Relaxed structures: CdZnTe2

The outermost plane of Te on both faces of a (11-20) film of CdZnTe2 was replaced by S or Se. The film has 16 atoms in its cell. They relaxed, at the in-plane lattice that an earlier step gave it.

A (11-20) film of CdZnTe2, about 9 Å thick ({110} on the underlying cubic axes), relaxed in PBEsol (Quantum ESPRESSO):
16
Lattice="7.7269 0 0 -2.5423 7.2436 0 0 0 19.6482" pbc="T T F"
Te 1.158 4.478 6.088
Te 6.54 0.967 6.436
Zn -0.984 3.464 7.127
Cd 1.573 7.027 7.064
Cd 2.472 3.724 8.428
Zn 7.606 0.091 8.652
Te 5.131 4.651 8.778
Te 2.378 0.95 8.858
Te 1.107 4.572 10.791
Te 6.402 1.029 10.87
Zn 6.335 3.713 10.996
Cd 3.743 0.103 11.22
Zn -2.255 7.086 12.522
Cd 2.844 3.405 12.585
Te 5.269 4.588 13.212
Te 2.429 0.856 13.56

A (11-20) film of CdZnTe2, about 9 Å thick ({110} on the underlying cubic axes), with S for the outermost Te, relaxed in PBEsol (Quantum ESPRESSO):
16
Lattice="7.7269 0 0 -2.5423 7.2436 0 0 0 20.4598" pbc="T T F"
Te 6.517 1.002 6.876
S 1.094 4.515 6.917
Cd 1.587 6.905 7.495
Zn -0.851 3.527 7.578
Cd 2.457 3.714 8.869
Zn 7.58 0.096 9.081
Te 5.121 4.659 9.147
Te 2.367 0.934 9.211
Te 1.096 4.556 11.249
Te 6.392 1.038 11.313
Zn 6.309 3.718 11.379
Cd 3.728 0.093 11.59
Zn -2.122 7.149 12.882
Cd 2.858 3.284 12.964
S 2.365 0.893 13.543
Te 5.245 4.623 13.584

A (11-20) film of CdZnTe2, about 9 Å thick ({110} on the underlying cubic axes), with Se for the outermost Te, relaxed in PBEsol (Quantum ESPRESSO):
16
Lattice="7.7269 0 0 -2.5423 7.2436 0 0 0 20.4598" pbc="T T F"
Se 1.124 4.493 6.744
Te 6.525 0.989 6.858
Cd 1.583 6.951 7.483
Zn -0.906 3.501 7.561
Cd 2.461 3.723 8.86
Zn 7.591 0.096 9.068
Te 2.372 0.942 9.228
Te 5.125 4.658 9.164
Te 1.1 4.564 11.232
Te 6.396 1.036 11.295
Zn 6.319 3.718 11.392
Cd 3.732 0.101 11.6
Zn -2.177 7.123 12.899
Cd 2.854 3.329 12.976
Te 5.254 4.611 13.602
Se 2.395 0.871 13.716
